Relaxed structures: Ta2SnO6

The amount of V in Ta2SnO6 was varied, by putting it in place of one Ta atom in cells of 36 and 18 atoms. In each cell the atoms and the lattice relaxed.

Ta2SnO6 (C2/c), relaxed in r2SCANh:
{"group": "C2/c", "cell": {"a": 17.221, "b": 4.86, "c": 5.543, "beta": 91.32}, "sites": [["O", "8f", 0.073, 0.4202, 0.5949], ["O", "8f", 0.1443, 0.0411, 0.9287], ["O", "8f", 0.2188, 0.4378, 0.3518], ["Sn", "4e", 0, 0.2715, 0.25], ["Ta", "8f", 0.1699, 0.2565, 0.6637]]}

V substituting for Ta in Ta2SnO6 (C2/c), 12.5% V, relaxed in HSE06:
36
Lattice="-0.1462 4.8494 5.5615 -0.1629 -4.8296 5.5438 8.5783 -2.4051 -0.03" pbc="T T T"
O 1.34 0.437 1.933
O 4.732 -2.684 2.111
V 2.794 1.197 2.299
Sn 8.487 -3.469 2.742
Ta 5.508 -1.181 3.174
O 3.634 -0.212 3.245
O 7.178 -1.998 3.556
O 2.397 2.169 3.574
O 2.344 -2.579 3.652
O 5.955 -4.651 4.513
O 5.976 0.215 4.513
O 1.075 -0.405 4.661
O 4.646 -2.099 4.884
O 4.659 2.717 4.898
Ta 2.748 -1.206 5.046
Sn 8.376 -6.138 5.346
Sn 8.391 -1.273 5.458
O 3.565 -4.548 6.038
Ta 5.454 -3.578 5.959
Ta 5.498 1.258 5.98
O 3.582 0.292 6.062
O 7.118 -2.776 6.329
O 7.153 2.083 6.329
O 2.264 2.588 6.4
O 2.33 -2.276 6.485
O 5.901 -4.997 7.265
O 5.922 -0.146 7.298
O 1.025 0.397 7.403
O 4.614 -2.686 7.675
Ta 2.674 1.215 7.75
Sn 8.328 -3.534 8.19
Ta 5.383 -1.245 8.713
O 3.493 -0.286 8.817
O 7.077 -2.006 9.117
O 0.97 -0.393 10.153
Ta 2.659 -1.093 10.572

V substituting for Ta in Ta2SnO6 (C2/c), 12.5% V, relaxed in PBEsol:
36
Lattice="-0.1481 4.8386 5.536 -0.1539 -4.8236 5.5227 8.5502 -2.4104 -0.0241" pbc="T T T"
O 7.299 -2.759 0.799
O 1.303 0.424 1.879
O 4.715 -2.695 2.112
Sn 8.465 -3.499 2.721
Ta 5.495 -1.193 3.166
O 3.618 -0.226 3.232
O 2.315 -2.579 3.641
O 7.163 -2.011 3.565
O 2.367 2.178 3.572
O 5.956 -4.649 4.486
O 5.98 0.214 4.488
O 1.065 -0.39 4.624
O 4.628 -2.097 4.874
O 4.643 2.71 4.888
Ta 2.737 -1.189 5.008
Sn -0.148 -3.695 5.408
Sn 8.359 -1.253 5.445
Ta 5.439 -3.574 5.939
O 3.56 -4.542 6.02
O 3.583 0.293 6.027
Ta 5.491 1.256 5.962
O 7.1 -2.77 6.332
O 2.233 2.571 6.377
O 2.305 -2.28 6.457
O 5.908 -5.003 7.23
O 5.927 -0.162 7.26
O 1.015 0.371 7.353
O 4.579 -2.706 7.657
Ta 2.665 1.188 7.72
V 2.634 -3.624 7.792
Sn 8.306 -3.571 8.179
Ta 5.387 -1.263 8.687
O 3.492 -0.298 8.774
O 7.07 -2.026 9.102
O 0.961 -0.39 10.096
Ta 2.648 -1.11 10.522

V substituting for Ta in Ta2SnO6 (C2/c), 12.5% V, relaxed in r2SCAN:
36
Lattice="-0.1408 4.8523 5.5473 -0.1514 -4.8359 5.5327 8.5697 -2.4127 -0.0164" pbc="T T T"
O 1.31 0.431 1.902
O 4.736 -2.706 2.125
V 2.797 1.195 2.298
Sn -0.073 -1.066 2.754
Ta 5.516 -1.193 3.167
O 3.627 -0.23 3.233
O 7.187 -2.007 3.564
O 2.386 2.165 3.599
O 2.342 -2.6 3.671
O 5.957 -4.643 4.484
O 5.98 0.229 4.483
O 1.076 -0.4 4.644
O 4.651 -2.092 4.891
O 4.664 2.726 4.905
Ta 2.75 -1.201 5.041
Sn 8.402 -6.143 5.38
Sn 8.391 -1.276 5.464
Ta 5.459 -3.583 5.947
O 3.566 -4.543 6.024
O 3.586 0.302 6.041
Ta 5.506 1.257 5.966
O 7.125 -2.781 6.335
O 7.166 2.08 6.336
O 2.264 2.601 6.415
O 2.325 -2.267 6.493
O 5.909 -5.027 7.23
O 5.928 -0.174 7.26
O 1.027 0.388 7.38
O 4.611 -2.712 7.678
Ta 2.681 1.202 7.748
Sn 8.337 -3.55 8.201
Ta 5.402 -1.257 8.698
O 3.5 -0.302 8.793
O 7.093 -2.016 9.116
O 0.973 -0.394 10.127
Ta 2.665 -1.105 10.558

V substituting for Ta in Ta2SnO6 (C2/c), 12.5% V, relaxed in r2SCANh:
36
Lattice="-0.1352 4.8429 5.5358 -0.1476 -4.8253 5.52 8.5511 -2.4061 -0.0099" pbc="T T T"
O 1.322 0.431 1.916
O 4.727 -2.699 2.122
V 2.791 1.195 2.299
Sn 8.475 -3.468 2.742
Ta 5.504 -1.186 3.163
O 3.623 -0.229 3.233
O 7.173 -2 3.561
O 2.39 2.156 3.594
O 2.343 -2.596 3.67
O 5.948 -4.631 4.475
O 5.97 0.233 4.475
O 1.076 -0.4 4.639
O 4.646 -2.086 4.883
O 4.658 2.724 4.896
Ta 2.747 -1.199 5.036
Sn 8.376 -6.129 5.358
Sn 8.375 -1.273 5.456
Ta 5.453 -3.575 5.936
O 3.563 -4.531 6.015
O 3.582 0.303 6.033
Ta 5.5 1.256 5.956
O 7.115 -2.775 6.324
O 7.154 2.078 6.325
O 2.267 2.599 6.406
O 2.331 -2.26 6.487
O 5.901 -5.017 7.214
O 5.919 -0.173 7.245
O 1.032 0.389 7.369
O 4.611 -2.706 7.664
Ta 2.68 1.203 7.734
Sn 8.324 -3.539 8.182
Ta 5.394 -1.252 8.679
O 3.499 -0.301 8.778
O 7.083 -2.01 9.097
O 0.981 -0.391 10.109
Ta 2.667 -1.097 10.54

V substituting for Ta in Ta2SnO6 (C2/c), 25% V, relaxed in HSE06:
18
Lattice="-0.0013 4.8323 0.0178 -0.1419 0.0205 5.5192 8.5192 -2.4187 -0.0165" pbc="T T T"
Ta 5.587 1.231 0.436
O 3.709 0.26 0.529
O 7.254 2.063 0.819
O 2.446 2.523 0.914
O 6.068 -0.168 1.742
O 1.322 0.423 1.917
O 4.729 2.129 2.135
V 2.728 1.29 2.193
Sn 8.378 1.316 2.672
Ta 5.441 -1.221 3.142
O 3.625 -0.287 3.288
O 7.168 -2.005 3.572
O 2.366 2.167 3.555
O 5.97 0.189 4.519
O 1.091 4.412 4.651
O 4.622 2.706 4.892
Ta 2.793 3.739 4.999
Sn 8.307 -1.274 5.324

V substituting for Ta in Ta2SnO6 (C2/c), 25% V, relaxed in PBEsol:
18
Lattice="-0.0034 4.8123 0.0163 -0.1516 0.0188 5.4985 8.4814 -2.4123 -0.0317" pbc="T T T"
Ta 5.564 1.234 0.426
O 3.693 0.264 0.51
O 7.225 2.068 0.824
O 2.413 2.503 0.895
O 6.061 -0.179 1.704
O 1.274 0.406 1.861
O 4.682 2.105 2.122
V 2.733 1.234 2.203
Sn 8.362 1.282 2.676
Ta 5.433 -1.224 3.122
O 3.588 -0.264 3.23
O 2.322 2.173 3.545
O 7.135 -2.004 3.564
O 5.943 0.199 4.47
O 1.054 4.404 4.602
O 4.582 2.708 4.859
Ta 2.755 3.7 4.98
Sn 8.299 -1.246 5.349

V substituting for Ta in Ta2SnO6 (C2/c), 25% V, relaxed in r2SCAN:
18
Lattice="-0.0014 4.8296 0.019 -0.1445 0.0218 5.5086 8.5053 -2.4175 -0.0214" pbc="T T T"
Ta 5.583 1.236 0.426
O 3.697 0.273 0.51
O 7.248 2.067 0.823
O 2.435 2.532 0.924
O 6.058 -0.193 1.699
O 1.283 0.419 1.882
O 4.715 2.112 2.138
V 2.739 1.253 2.218
Sn 8.396 1.32 2.687
Ta 5.447 -1.224 3.127
O 3.601 -0.28 3.246
O 7.163 -1.999 3.57
O 2.347 2.162 3.574
O 5.95 0.216 4.472
O 1.073 4.42 4.625
O 4.61 2.726 4.884
Ta 2.777 3.724 5.005
Sn 8.32 -1.269 5.352

V substituting for Ta in Ta2SnO6 (C2/c), 25% V, relaxed in r2SCAN+D3(BJ):
18
Lattice="-0.0031 4.8168 0.0157 -0.1342 0.0183 5.4832 8.4716 -2.414 -0.0049" pbc="T T T"
Ta 5.563 1.234 0.429
O 3.68 0.28 0.512
O 7.225 2.06 0.836
O 2.416 2.53 0.937
O 6.046 -0.211 1.675
O 1.275 0.412 1.87
O 4.695 2.092 2.14
V 2.733 1.24 2.218
Sn 8.369 1.298 2.695
Ta 5.44 -1.224 3.119
O 3.588 -0.285 3.23
O 7.146 -1.999 3.57
O 2.334 2.147 3.578
O 5.941 0.226 4.436
O 1.066 4.406 4.602
O 4.601 2.724 4.871
Ta 2.766 3.707 4.988
Sn 8.302 -1.258 5.356

V substituting for Ta in Ta2SnO6 (C2/c), 25% V, relaxed in r2SCANh:
18
Lattice="-0.0023 4.8227 0.0167 -0.135 0.0193 5.4939 8.49 -2.4157 -0.006" pbc="T T T"
Ta 5.572 1.232 0.432
O 3.69 0.273 0.52
O 7.236 2.06 0.829
O 2.435 2.53 0.933
O 6.048 -0.196 1.701
O 1.297 0.417 1.895
O 4.712 2.104 2.141
V 2.73 1.266 2.207
Sn 8.375 1.314 2.683
Ta 5.44 -1.223 3.126
O 3.605 -0.291 3.255
O 7.156 -2 3.57
O 2.354 2.15 3.571
O 5.949 0.212 4.468
O 1.08 4.409 4.623
O 4.612 2.717 4.881
Ta 2.78 3.724 4.99
Sn 8.301 -1.271 5.335
